HfSnSeTe3 (Pm)

HfSnSeTe3 was derived from HfNbSeTe3 (Pm; itself made from HfTe2 by substitution) by replacing Nb by Sn.

Structure relaxed by r2SCAN+rVV10 in our DFT code. Also run on that structure: optB86b-vdW (VASP). Relaxed separately: rVV10 (our DFT code).

Computing times, on virtual CPUs of a shared AMD EPYC server
Method | k-points | One run
r2SCAN+rVV10 (our DFT code) | 6×10×6 | 1.9 min on 2 CPUs
rVV10 (our DFT code) | 6×10×6 | 3.7 min on 1 CPU
optB86b-vdW (VASP) | 6×10×6 | not given
r2SCAN (our DFT code) | 6×10×6 | 4 min on 2 CPUs
HSE06 (our DFT code) | 5×8×5 | 1.8 min on 6 CPUs
One run is the wall time to compute the 6-atom cell from scratch, at fixed geometry with those k-points, plus any analysis of its bands, orbitals and charges, which differs between methods.

The density of states is a broadened average over interpolated bands, and can be 20% or more from the value at the Fermi level itself.

The crystal is monoclinic (Pm). Its primitive cell in POSCAR format:
HfSnSeTe3
1.0
7.1842 0 -0.0375
0 3.8921 0
-0.0419 0 6.6975
Se Sn Te Hf
1 1 3 1
Direct
0.3408 0 0.7581
0.9833 0 0.0293
0.84 0.5 0.7427
0.6459 0 0.2528
0.1994 0.5 0.2588
0.4907 0.5 0.9583

Property | r2SCAN+rVV10 | rVV10 | optB86b-vdW
Formation energy (eV/atom) | −0.647 | −0.500 | n/a
Volume per atom (Å³) | 31.21 | 32.03 | n/a
Bulk modulus (GPa) | 25 | 26 | n/a
Density of states at E_F (states/eV per atom) | 0.22 | 0.38 | 0.30
Shear modulus (GPa) | 13 | 11 | n/a
Highest phonon at Γ (cm⁻¹) | n/a | 191 | n/a

It has no band gap in r2SCAN+rVV10, and the states at the Fermi level are mainly Te p. It has none in HSE06 either.

At 0 K, rVV10 finds no imaginary vibration at the zone centre.